Relaxed structures: TiCoAl2

Films of TiCoAl2 with (11-20) faces were cut to different thicknesses. Each has the bulk's composition, and bare surfaces. The in-plane lattice was held at the bulk's, and all atoms relaxed.

TiCoAl2 (R3m), relaxed in r2SCAN (VASP):
{"group": "R3m", "cell": {"a": 2.851, "c": 24.858}, "sites": [["Al", "3a", 0, 0, 0.7507], ["Al", "3a", 0, 0, 0.9902], ["Co", "3a", 0, 0, 0.2484], ["Ti", "3a", 0, 0, 0.5107]]}

The (11-20) surface of TiCoAl2 (R3m), 4.3 Å film, relaxed in r2SCAN (VASP):
12
Lattice="8.448 -0.0061 0 -0.9591 4.8451 0 0 0 15.8406" pbc="T T F"
Ti 3.657 0.017 6.338
Al -0.086 2.659 6.426
Al 5.793 3.229 6.484
Co 1.945 1.374 6.788
Al 0.133 0.074 7.92
Al 5.895 0.741 7.92
Ti 3.636 2.503 7.92
Co 1.418 3.9 7.92
Co 1.945 1.374 9.053
Al -0.086 2.659 9.414
Al 5.793 3.229 9.357
Ti 3.657 0.017 9.502

The (11-20) surface of TiCoAl2 (R3m), 4.3 Å film, relaxed in PBEsol (VASP):
12
Lattice="8.4333 -0.0041 0 -0.9563 4.831 0 0 0 15.8406" pbc="T T F"
Ti 3.651 0.005 6.361
Al -0.077 2.661 6.403
Al 5.769 3.221 6.474
Co 1.954 1.371 6.783
Al 0.133 0.096 7.92
Al 5.879 0.742 7.92
Ti 3.628 2.485 7.92
Co 1.411 3.884 7.92
Co 1.954 1.371 9.057
Al -0.077 2.661 9.438
Al 5.769 3.221 9.366
Ti 3.651 0.005 9.48

The (11-20) surface of TiCoAl2 (R3m), 5.7 Å film, relaxed in r2SCAN (VASP):
16
Lattice="8.448 -0.0061 0 -0.9591 4.8451 0 0 0 17.2609" pbc="T T F"
Ti 2.76 4.808 6.41
Al -0.153 2.553 6.479
Al 5.712 3.443 6.544
Co 1.918 1.319 6.972
Al 6.078 1.04 7.804
Co 1.433 3.765 7.846
Ti 3.575 2.447 7.918
Al -0.774 4.833 7.917
Ti 4.054 0.024 9.343
Al -0.294 2.41 9.344
Co 1.912 1.342 9.415
Al 5.599 3.463 9.457
Co 1.439 3.741 10.289
Al 6.192 1.021 10.717
Al 0.326 0.13 10.782
Ti 3.239 2.386 10.851

The (11-20) surface of TiCoAl2 (R3m), 5.7 Å film, relaxed in PBEsol (VASP):
16
Lattice="8.4333 -0.0041 0 -0.9563 4.831 0 0 0 17.2609" pbc="T T F"
Ti 2.753 4.8 6.442
Al -0.138 2.546 6.452
Al 5.699 3.435 6.521
Co 1.917 1.311 6.988
Al 6.055 1.039 7.798
Ti 3.574 2.451 7.919
Co 1.437 3.747 7.858
Al -0.778 4.814 7.913
Ti 4.052 0.036 9.342
Al -0.3 2.399 9.348
Co 1.915 1.332 9.403
Al 5.577 3.455 9.463
Co 1.439 3.726 10.273
Al 6.177 1.019 10.74
Al 0.34 0.13 10.809
Ti 3.231 2.384 10.819

The (11-20) surface of TiCoAl2 (R3m), 7.1 Å film, relaxed in r2SCAN (VASP):
20
Lattice="8.448 -0.0061 0 -0.9591 4.8451 0 0 0 18.6812" pbc="T T F"
Ti 2.714 4.78 6.388
Al -0.124 2.514 6.51
Al 5.742 3.455 6.527
Co 1.934 1.3 6.969
Al 6.039 1.084 7.861
Ti 3.592 2.465 7.874
Co 1.426 3.765 7.925
Al -0.784 4.841 7.917
Ti 3.93 0.018 9.341
Co 1.901 1.232 9.341
Al -0.208 2.435 9.341
Al 5.63 3.58 9.341
Al 6.039 1.084 10.82
Ti 3.592 2.465 10.808
Co 1.426 3.765 10.756
Al -0.784 4.841 10.764
Co 1.934 1.3 11.712
Al -0.124 2.514 12.172
Al 5.742 3.455 12.154
Ti 2.714 4.78 12.294

The (11-20) surface of TiCoAl2 (R3m), 7.1 Å film, relaxed in PBEsol (VASP):
20
Lattice="8.4333 -0.0041 0 -0.9563 4.831 0 0 0 18.6812" pbc="T T F"
Ti 2.706 4.752 6.423
Al -0.101 2.525 6.472
Al 5.716 3.448 6.499
Co 1.936 1.302 6.978
Al 6.015 1.067 7.828
Al 0.17 0.002 7.901
Ti 3.589 2.457 7.886
Co 1.425 3.755 7.949
Ti 3.935 0.024 9.341
Co 1.908 1.228 9.341
Al -0.21 2.428 9.341
Al 5.618 3.568 9.341
Co 1.425 3.755 10.732
Al 0.17 0.002 10.78
Ti 3.589 2.457 10.795
Al 6.015 1.067 10.853
Co 1.936 1.302 11.703
Al -0.101 2.525 12.209
Al 5.716 3.448 12.182
Ti 2.706 4.752 12.258

The (11-20) surface of TiCoAl2 (R3m), 8.5 Å film, relaxed in r2SCAN (VASP):
24
Lattice="8.448 -0.0061 0 -0.9591 4.8451 0 0 0 20.1015" pbc="T T F"
Al 5.994 3.244 6.395
Ti 2.478 4.783 6.389
Al 0.005 2.366 6.494
Co 2.013 1.283 7.299
Al 5.985 0.766 7.538
Ti 3.796 2.647 7.86
Co 1.442 3.611 7.978
Al -0.748 4.774 7.964
Ti 3.866 0.184 9.308
Al -0.337 2.461 9.294
Co 1.797 1.424 9.579
Al 5.489 3.923 9.601
Al 5.969 1.501 10.501
Co 1.317 3.847 10.522
Al 0.143 0.038 10.807
Ti 3.387 2.606 10.794
Co 1.922 1.189 12.124
Al -0.268 2.351 12.138
Ti 4.276 0.224 12.241
Al 5.506 3.188 12.563
Co 1.533 3.706 12.803
Al -0.474 4.789 13.608
Al 6.473 0.821 13.707
Ti 2.958 2.361 13.713

The (11-20) surface of TiCoAl2 (R3m), 8.5 Å film, relaxed in PBEsol (VASP):
24
Lattice="8.4333 -0.0041 0 -0.9563 4.831 0 0 0 20.1015" pbc="T T F"
Al 5.956 3.252 6.386
Ti 2.495 4.77 6.418
Al 0.01 2.359 6.475
Co 2.013 1.272 7.322
Al 5.965 0.786 7.543
Ti 3.772 2.639 7.877
Co 1.449 3.591 7.973
Al -0.748 4.751 7.952
Ti 3.863 0.192 9.308
Al -0.332 2.441 9.287
Co 1.807 1.429 9.607
Al 5.483 3.9 9.582
Al 5.961 1.485 10.519
Co 1.329 3.845 10.494
Al 0.146 0.026 10.815
Ti 3.385 2.607 10.794
Co 1.927 1.176 12.128
Al -0.27 2.336 12.149
Ti 4.25 0.224 12.225
Al 5.487 3.201 12.559
Co 1.535 3.688 12.779
Al -0.468 4.775 13.627
Al 6.434 0.836 13.715
Ti 2.973 2.354 13.683
